Relaxed structures: Hg3BeSeTe3

In Hg3BeSeTe3, every Hg atom was replaced by Mg or Cd. Each began in the structure of Hg3BeSeTe3, and the atoms and the lattice relaxed within its symmetry.

Hg3BeSeTe3 (Pmm2), relaxed in HSE06 (our DFT code):
{"group": "Pmm2", "cell": {"a": 4.38, "b": 8.76, "c": 6.295}, "sites": [["Be", "1c", 0.5, 0, 0.5126], ["Hg", "1d", 0.5, 0.5, 0.4767], ["Hg", "2g", 0, 0.2388, 0.0085], ["Se", "1b", 0, 0.5, 0.2306], ["Te", "1a", 0, 0, 0.3079], ["Te", "2h", 0.5, 0.2309, 0.7276]]}

Hg3BeSeTe3 (Pmm2), relaxed in r2SCAN-L (VASP):
{"group": "Pmm2", "cell": {"a": 4.399, "b": 8.824, "c": 6.379}, "sites": [["Be", "1c", 0.5, 0, 0.5155], ["Hg", "1d", 0.5, 0.5, 0.4738], ["Hg", "2g", 0, 0.235, 0.0093], ["Se", "1b", 0, 0.5, 0.2264], ["Te", "1a", 0, 0, 0.3137], ["Te", "2h", 0.5, 0.2301, 0.726]]}

Hg3BeSeTe3 (Pmm2), relaxed in ωB97X (VASP):
{"group": "Pmm2", "cell": {"a": 4.379, "b": 8.758, "c": 6.348}, "sites": [["Be", "1c", 0.5, 0, 0.5107], ["Hg", "1d", 0.5, 0.5, 0.4802], ["Hg", "2g", 0, 0.2407, 0.0078], ["Se", "1b", 0, 0.5, 0.2325], ["Te", "1a", 0, 0, 0.3025], ["Te", "2h", 0.5, 0.2316, 0.7292]]}

Mg3BeSeTe3 (Pmm2), relaxed in PBEsol (our DFT code):
{"group": "Pmm2", "cell": {"a": 4.265, "b": 8.612, "c": 6.202}, "sites": [["Be", "1c", 0.5, 0, 0.5122], ["Mg", "1d", 0.5, 0.5, 0.4704], ["Mg", "2g", 0, 0.2488, 0.0118], ["Se", "1b", 0, 0.5, 0.235], ["Te", "1a", 0, 0, 0.2988], ["Te", "2h", 0.5, 0.2353, 0.73]]}

Mg3BeSeTe3 (Pmm2), relaxed in r2SCAN (our DFT code):
{"group": "Pmm2", "cell": {"a": 4.298, "b": 8.653, "c": 6.221}, "sites": [["Be", "1c", 0.5, 0, 0.513], ["Mg", "1d", 0.5, 0.5, 0.4695], ["Mg", "2g", 0, 0.2501, 0.0115], ["Se", "1b", 0, 0.5, 0.236], ["Te", "1a", 0, 0, 0.2956], ["Te", "2h", 0.5, 0.2369, 0.7315]]}

Mg3BeSeTe3 (Pmm2), relaxed in r2SCAN-L (VASP):
{"group": "Pmm2", "cell": {"a": 4.287, "b": 8.632, "c": 6.178}, "sites": [["Be", "1c", 0.5, 0, 0.5126], ["Mg", "1d", 0.5, 0.5, 0.4695], ["Mg", "2g", 0, 0.2506, 0.0117], ["Se", "1b", 0, 0.5, 0.2365], ["Te", "1a", 0, 0, 0.2942], ["Te", "2h", 0.5, 0.2375, 0.7319]]}

Mg3BeSeTe3 (Pmm2), relaxed in ωB97X (VASP):
{"group": "Pmm2", "cell": {"a": 4.297, "b": 8.647, "c": 6.258}, "sites": [["Be", "1c", 0.5, 0, 0.5126], ["Mg", "1d", 0.5, 0.5, 0.4701], ["Mg", "2g", 0, 0.2503, 0.0111], ["Se", "1b", 0, 0.5, 0.2362], ["Te", "1a", 0, 0, 0.294], ["Te", "2h", 0.5, 0.2374, 0.7325]]}

Cd3BeSeTe3 (Pmm2), relaxed in HSE06 (our DFT code):
{"group": "Pmm2", "cell": {"a": 4.363, "b": 8.768, "c": 6.3}, "sites": [["Be", "1c", 0.5, 0, 0.5125], ["Cd", "1d", 0.5, 0.5, 0.4755], ["Cd", "2g", 0, 0.2424, 0.0096], ["Se", "1b", 0, 0.5, 0.232], ["Te", "1a", 0, 0, 0.3052], ["Te", "2h", 0.5, 0.2313, 0.7277]]}

Cd3BeSeTe3 (Pmm2), relaxed in PBEsol (our DFT code):
{"group": "Pmm2", "cell": {"a": 4.325, "b": 8.685, "c": 6.235}, "sites": [["Be", "1c", 0.5, 0, 0.5114], ["Cd", "1d", 0.5, 0.5, 0.4756], ["Cd", "2g", 0, 0.2425, 0.0097], ["Se", "1b", 0, 0.5, 0.2322], ["Te", "1a", 0, 0, 0.3052], ["Te", "2h", 0.5, 0.2319, 0.7282]]}

Cd3BeSeTe3 (Pmm2), relaxed in r2SCAN (our DFT code):
{"group": "Pmm2", "cell": {"a": 4.366, "b": 8.769, "c": 6.301}, "sites": [["Be", "1c", 0.5, 0, 0.5129], ["Cd", "1d", 0.5, 0.5, 0.4748], ["Cd", "2g", 0, 0.2427, 0.0097], ["Se", "1b", 0, 0.5, 0.2319], ["Te", "1a", 0, 0, 0.3043], ["Te", "2h", 0.5, 0.2323, 0.7283]]}

Cd3BeSeTe3 (Pmm2), relaxed in r2SCAN-L (VASP):
{"group": "Pmm2", "cell": {"a": 4.369, "b": 8.794, "c": 6.327}, "sites": [["Be", "1c", 0.5, 0, 0.5128], ["Cd", "1d", 0.5, 0.5, 0.4756], ["Cd", "2g", 0, 0.2421, 0.0099], ["Se", "1b", 0, 0.5, 0.2313], ["Te", "1a", 0, 0, 0.3059], ["Te", "2h", 0.5, 0.2312, 0.7273]]}

Cd3BeSeTe3 (Pmm2), relaxed in ωB97X (VASP):
{"group": "Pmm2", "cell": {"a": 4.365, "b": 8.759, "c": 6.334}, "sites": [["Be", "1c", 0.5, 0, 0.5117], ["Cd", "1d", 0.5, 0.5, 0.477], ["Cd", "2g", 0, 0.2436, 0.0089], ["Se", "1b", 0, 0.5, 0.2334], ["Te", "1a", 0, 0, 0.301], ["Te", "2h", 0.5, 0.2325, 0.7295]]}

Cd3BeSeTe3 (Pmm2), held on the lattice of Hg3BeSeTe3, relaxed in HSE06 (our DFT code):
{"group": "Pmm2", "cell": {"a": 4.379, "b": 8.759, "c": 6.295}, "sites": [["Be", "1c", 0.5, 0, 0.5126], ["Cd", "1d", 0.5, 0.5, 0.4748], ["Cd", "2g", 0, 0.2424, 0.0091], ["Se", "1b", 0, 0.5, 0.2324], ["Te", "1a", 0, 0, 0.3056], ["Te", "2h", 0.5, 0.2314, 0.7281]]}

Cd3BeSeTe3 (Pmm2), held on the lattice of Hg3BeSeTe3, relaxed in PBEsol (our DFT code):
{"group": "Pmm2", "cell": {"a": 4.345, "b": 8.699, "c": 6.255}, "sites": [["Be", "1c", 0.5, 0, 0.5116], ["Cd", "1d", 0.5, 0.5, 0.4751], ["Cd", "2g", 0, 0.2425, 0.0093], ["Se", "1b", 0, 0.5, 0.2326], ["Te", "1a", 0, 0, 0.3051], ["Te", "2h", 0.5, 0.232, 0.7285]]}

Cd3BeSeTe3 (Pmm2), held on the lattice of Hg3BeSeTe3, relaxed in r2SCAN (our DFT code):
{"group": "Pmm2", "cell": {"a": 4.386, "b": 8.771, "c": 6.314}, "sites": [["Be", "1c", 0.5, 0, 0.5132], ["Cd", "1d", 0.5, 0.5, 0.4741], ["Cd", "2g", 0, 0.2427, 0.0093], ["Se", "1b", 0, 0.5, 0.2324], ["Te", "1a", 0, 0, 0.3045], ["Te", "2h", 0.5, 0.2324, 0.7287]]}

Cd3BeSeTe3 (Pmm2), held on the lattice of Hg3BeSeTe3, relaxed in r2SCAN-L (VASP):
{"group": "Pmm2", "cell": {"a": 4.398, "b": 8.823, "c": 6.379}, "sites": [["Be", "1c", 0.5, 0, 0.5134], ["Cd", "1d", 0.5, 0.5, 0.4751], ["Cd", "2g", 0, 0.2422, 0.0093], ["Se", "1b", 0, 0.5, 0.2319], ["Te", "1a", 0, 0, 0.3056], ["Te", "2h", 0.5, 0.2313, 0.7277]]}

Cd3BeSeTe3 (Pmm2), held on the lattice of Hg3BeSeTe3, relaxed in ωB97X (VASP):
{"group": "Pmm2", "cell": {"a": 4.379, "b": 8.758, "c": 6.347}, "sites": [["Be", "1c", 0.5, 0, 0.5119], ["Cd", "1d", 0.5, 0.5, 0.4764], ["Cd", "2g", 0, 0.2436, 0.0086], ["Se", "1b", 0, 0.5, 0.2336], ["Te", "1a", 0, 0, 0.3012], ["Te", "2h", 0.5, 0.2327, 0.7299]]}
